Monoclinic In2Ga4TeS3Se2 from first principles

In2Ga4TeS3Se2 was modelled from InGa2Te2Se (Cm; itself made from GaTe by substitution) by replacing 75% of the Te by S in an ordered pattern.

How was it computed?
VASP relaxed the cell in r2SCAN+D3(BJ), with PBE PAW potentials (S, Ga_d, Se, In_d, Te), a 450 eV cutoff, Gaussian smearing of 0.02 eV. That geometry also served for the hybrid HSE06+D3(BJ) (VASP).

Computing times, on virtual CPUs of a shared Intel Xeon server
Method | k-points | One run
r2SCAN+D3(BJ) (VASP) | 6×6×2 | not given
r2SCAN+D3(BJ) (GPAW) | 6×6×2 | 11 min on 8 CPUs
r2SCAN-L (VASP) | 6×6×2 | not given
M06-SX (VASP) | 3×3×1 | not given
HSE06+D3(BJ) (VASP) | 3×3×1 | not given
One run is the wall time to compute the 12-atom cell from scratch, at fixed geometry with those k-points, plus any analysis of its bands, orbitals and charges, which differs between methods.

Spin-orbit coupling is left out of the properties listed below, though the crystal holds Te. The formation energy's elemental references include the S8 molecule.

What does the calculation predict?
Method | Band gap (eV) | Formation energy (eV/atom) | Volume per atom (Å³) | Harmonic-mean electron mass (m_e)
r2SCAN+D3(BJ) | 1.48 | −0.624 | 25.70 | 0.266
HSE06+D3(BJ) | 1.87 | n/a | n/a | n/a

In r2SCAN+D3(BJ) the gap is direct. Rev-vdW-DF2 in the program VASP disagrees on the band gap, giving 0.91 eV. LDA in the program GPAW disagrees on the band gap, giving 0.96 eV.

What is known of its stability?
At 0 K, the machine-learned potential PET-OMat-S+D3(BJ) finds no imaginary vibration in a supercell of 24 atoms. Its r2SCAN+D3(BJ) energy of mixing from InGa2Te2Se and InGa2S2Se in the Cm structure is +12 meV/atom.

Where are the atoms?
The crystal is monoclinic (Cm). Its primitive cell in extended XYZ format, in Å:
12
Lattice="0 -3.8091 0 -8.3856 1.9046 -0.1412 2.6867 0 -9.6116" pbc="T T T"
Ga -4.468 -1.905 -5.632
Ga -2.311 -1.905 -6.8
Ga -1.003 -1.905 -0.775
Ga -4.972 0 -8.829
Se 0.329 -1.905 -2.925
Se -5.798 0 -6.498
In -0.991 0 -4.145
In -3.438 0 -2.973
S -2.439 0 -0.629
S -0.877 0 -6.657
S -5.021 -1.905 -3.361
Te -3.204 -1.905 -9.293